Cubic Ag2ZnGe from first principles

This crystal was derived from Li2ZnGe (F-43m) by replacing Li by Ag.

PBEsol: plane-wave DFT (VASP), gave the structure
PET-OMat-S: machine-learned potential, relaxed for itself

Computing times, on virtual CPUs of a shared Intel Xeon server
Method | k-points | One run
PBEsol (VASP) | 11×11×11 | 41 s on 1 CPU
PET-OMat-S | n/a | under 1 s on 1 CPU
One run is the wall time to compute the 4-atom cell from scratch, at fixed geometry with those k-points, plus any analysis of its bands, orbitals and charges, which differs between methods.

A machine-learned potential finds that this structure, once disturbed, distorts and gains at least 62 meV per atom. The Fermi velocity is from interpolated bands, which at times puts it 10 to 20% too low. The density of states is a broadened average over interpolated bands, and can be 20% or more from the value at the Fermi level itself.

Formation energy (eV/atom): PBEsol gives 0.146, PET-OMat-S gives 0.133
Volume per atom (Å³): PBEsol gives 16.67, PET-OMat-S gives 17.61
Density of states at E_F (states/eV per atom): PBEsol gives 0.39
Highest phonon at Γ (cm⁻¹): PBEsol gives 132, PET-OMat-S gives 121
Mean Fermi velocity (10⁵ m/s): PBEsol gives 8.2

It has no band gap in PBEsol. Local-orbital BLYP in the program SIESTA disagrees on the volume per atom, giving 19.14 Å³.

At 0 K, PBEsol finds it unstable against strain. In PBEsol it is unstable against its elements.

The crystal is cubic (F-43m). Its primitive cell in POSCAR format:
Ag2ZnGe
1.0
0 3.2182 3.2182
3.2182 0 3.2182
3.2182 3.2182 0
Ag Zn Ge
2 1 1
Direct
0.25 0.25 0.25
0 0 0
0.75 0.75 0.75
0.5 0.5 0.5